Sr2Au3Ge (R-3m)

This crystal was built from Sr2Pd3Ge (R-3m) by replacing Pd by Au.

How was it computed?
We optimised the atoms and lattice with plane-wave PBEsol in our DFT code, keeping the symmetry. For comparison we relaxed it with the hybrid HSE06 (our DFT code), the machine-learned potential MACE-MPA-0 and SCAN+rVV10 (VASP).

Computing times, on virtual CPUs of a shared AMD EPYC server
Method | k-points | One run
PBEsol (our DFT code) | 8×8×8 | 39 s on 1 CPU
SCAN+rVV10 (VASP) | 8×8×8 | not given
r2SCAN (our DFT code) | 8×8×8 | 34 s on 1 CPU
HSEsol (our DFT code) | 7×7×7 | 46 s on 6 CPUs
HSE06 (our DFT code) | 7×7×7 | 40 s on 6 CPUs
MACE-MPA-0 | n/a | under 1 s on 1 CPU
One run is the wall time to compute the 6-atom cell from scratch, at fixed geometry with those k-points, plus any analysis of its bands, orbitals and charges, which differs between methods.

HSE06 tends to make a metal's bands too wide and its moments too large, so a GGA is often nearer to measurement. SCAN+rVV10 is the meta-GGA SCAN with nonlocal correlation for dispersion forces. The density of states is a broadened average over interpolated bands, and can be 20% or more from the value at the Fermi level itself.

Where are the atoms?
The crystal is trigonal (R-3m). Its primitive cell in fractional coordinates:
a, b, c = 5.621, 5.621, 5.621 Å; α, β, γ = 62.14°, 62.14°, 62.14°
Ge 0 0 0
Sr 0.3738 0.3738 0.3738
Sr 0.6262 0.6262 0.6262
Au 0 0 0.5
Au 0.5 0 0
Au 0 0.5 0

What does the calculation predict?
Property | Method and value
Formation energy (eV/atom) | PBEsol gives −0.577, HSE06 gives −0.517, MACE-MPA-0 gives −0.544, SCAN+rVV10 gives −0.695
Volume per atom (Å³) | PBEsol gives 21.93, HSE06 gives 22.95, MACE-MPA-0 gives 23.42, SCAN+rVV10 gives 21.74
Bulk modulus (GPa) | PBEsol gives 76, HSE06 gives 65, MACE-MPA-0 gives 50
Density of states at E_F (states/eV per atom) | PBEsol gives 0.39, HSE06 gives 0.35, SCAN+rVV10 gives 0.35
Shear modulus (GPa) | PBEsol gives 27, HSE06 gives 23, MACE-MPA-0 gives 15
Debye temperature from elasticity (K) | PBEsol gives 192, HSE06 gives 176, MACE-MPA-0 gives 144
Highest phonon at Γ (cm⁻¹) | PBEsol gives 159, HSE06 gives 144, MACE-MPA-0 gives 119

It has no band gap in PBEsol. It has none in HSEsol or HSE06 either.

What is known of its stability?
At 0 K, PBEsol finds no imaginary vibration at the zone centre, though MACE-MPA-0 finds it unstable, with imaginary vibration in a supercell of 48 atoms (down to 45i cm⁻¹).